Relaxed structures: Zr3Ge3N8

The amount of Nb in Zr3Ge3N8 was varied, by putting it in place of one Zr atom (4-fold site) in cells of 56 and 28 atoms. In each cell the atoms and the lattice relaxed.

Nb substituting for Zr (4-fold site) in Zr3Ge3N8 (R-3m), 8.33% Nb, relaxed in PBEsol (VASP):
{"group": "R3m", "cell": {"a": 12.147, "c": 15.484}, "sites": [["Ge", "9b", 0.0835, 0.1669, 0.6671], ["Ge", "9b", 0.1667, 0.0834, 0.3331], ["Ge", "18c", 0.0825, 0.4137, 0.6678], ["N", "3a", 0, 0, 0.2646], ["N", "3a", 0, 0, 0.7392], ["N", "9b", 0.0007, 0.5004, 0.2664], ["N", "9b", 0.0027, 0.5013, 0.733], ["N", "9b", 0.0779, 0.1557, 0.4075], ["N", "9b", 0.0844, 0.1688, 0.9213], ["N", "9b", 0.1552, 0.0776, 0.5935], ["N", "9b", 0.1791, 0.0895, 0.0743], ["N", "18c", 0.0109, 0.2562, 0.7412], ["N", "18c", 0.0878, 0.4091, 0.9254], ["Nb", "3a", 0, 0, 0.8739], ["Zr", "3a", 0, 0, 0.124], ["Zr", "3a", 0, 0, 0.5002], ["Zr", "9b", 0.0018, 0.5009, 0.5003], ["Zr", "9b", 0.1667, 0.3334, 0.2085], ["Zr", "9b", 0.1667, 0.3334, 0.4589]]}

Nb substituting for Zr (4-fold site) in Zr3Ge3N8 (R-3m), 16.7% Nb, relaxed in PBEsol (VASP):
28
Lattice="-3.0329 5.2532 0 3.0329 5.2532 0 -3.0329 1.7511 -10.3183" pbc="T T T"
Ge -4.538 4.384 -10.307
Ge -1.527 4.384 -10.307
Ge -3.033 6.992 -10.307
N -3.033 3.626 -9.165
N -4.442 6.067 -9.165
N -1.624 6.067 -9.165
N -3.033 8.755 -9.18
Zr 0 7.004 -8.385
Zr -3.033 5.253 -7.764
Nb -3.033 8.755 -7.104
N -1.557 4.401 -6.373
N -3.033 6.957 -6.373
N -1.476 9.654 -6.373
N 0 7.004 -6.208
Ge -1.49 6.144 -5.141
Ge 1.49 6.144 -5.141
Ge 0 8.724 -5.141
N -3.033 5.253 -4.166
N -1.622 2.565 -4.012
N 0 5.375 -4.012
N -1.411 7.819 -4.012
Zr 0 3.502 -3.22
Zr 0 7.004 -2.546
Zr -3.033 5.253 -1.931
N 0 3.502 -1.052
N -1.416 6.187 -1.128
N 1.416 6.187 -1.128
N 0 8.639 -1.128
